Relaxed structures: TaTi3Si4

In TaTi3Si4, one Si atom in 16 (site 1 of 2) was replaced by Al, As or Sb. All runs used one cell of 32 atoms, in which the atoms and the lattice relaxed.

Al substituting for Si (site 1 of 2) in TaTi3Si4 (Pmmm), 1 in 16, relaxed in PBEsol (VASP):
{"group": "Fmm2", "cell": {"a": 8.53, "b": 14.349, "c": 15.188}, "sites": [["Al", "4a", 0, 0, 0.1017], ["Si", "4a", 0, 0, 0.3491], ["Si", "4a", 0, 0, 0.6023], ["Si", "4a", 0, 0, 0.845], ["Si", "8c", 0, 0.2474, 0.1018], ["Si", "8c", 0, 0.2497, 0.3473], ["Si", "16e", 0.2404, 0.1242, 0.1002], ["Si", "16e", 0.2482, 0.1256, 0.349], ["Ta", "8c", 0, 0.1254, 0.4769], ["Ta", "8c", 0, 0.1266, 0.97], ["Ti", "8b", 0.25, 0.25, 0.2241], ["Ti", "8b", 0.25, 0.25, 0.4753], ["Ti", "8c", 0, 0.1256, 0.7231], ["Ti", "8c", 0, 0.127, 0.2287], ["Ti", "8d", 0.2486, 0, 0.2256], ["Ti", "8d", 0.2487, 0, 0.9739]]}

As substituting for Si (site 1 of 2) in TaTi3Si4 (Pmmm), 1 in 16, relaxed in PBEsol (VASP):
{"group": "Fmm2", "cell": {"a": 8.812, "b": 14.223, "c": 14.971}, "sites": [["As", "4a", 0, 0, 0.1034], ["Si", "4a", 0, 0, 0.3443], ["Si", "4a", 0, 0, 0.6018], ["Si", "4a", 0, 0, 0.8497], ["Si", "8c", 0, 0.2474, 0.602], ["Si", "8c", 0, 0.2498, 0.8468], ["Si", "16e", 0.2291, 0.1261, 0.6], ["Si", "16e", 0.2485, 0.1249, 0.8493], ["Ta", "8c", 0, 0.124, 0.4704], ["Ta", "8c", 0, 0.1266, 0.9752], ["Ti", "8b", 0.25, 0.25, 0.224], ["Ti", "8b", 0.25, 0.25, 0.4752], ["Ti", "8c", 0, 0.1241, 0.7284], ["Ti", "8c", 0, 0.1264, 0.2245], ["Ti", "8d", 0.2479, 0, 0.7235], ["Ti", "8d", 0.25, 0, 0.9759]]}

Sb substituting for Si (site 1 of 2) in TaTi3Si4 (Pmmm), 1 in 16, relaxed in PBEsol (VASP):
{"group": "Fmm2", "cell": {"a": 8.856, "b": 14.249, "c": 15.113}, "sites": [["Sb", "4a", 0, 0, 0.1035], ["Si", "4a", 0, 0, 0.3459], ["Si", "4a", 0, 0, 0.6017], ["Si", "4a", 0, 0, 0.8476], ["Si", "8c", 0, 0.2494, 0.1015], ["Si", "8c", 0, 0.25, 0.8467], ["Si", "16e", 0.2248, 0.1258, 0.6001], ["Si", "16e", 0.2497, 0.1263, 0.8495], ["Ta", "8c", 0, 0.1246, 0.4694], ["Ta", "8c", 0, 0.1292, 0.9681], ["Ti", "8b", 0.25, 0.25, 0.222], ["Ti", "8b", 0.25, 0.25, 0.4776], ["Ti", "8c", 0, 0.125, 0.7293], ["Ti", "8c", 0, 0.1292, 0.2316], ["Ti", "8d", 0.2457, 0, 0.7243], ["Ti", "8d", 0.2492, 0, 0.4752]]}
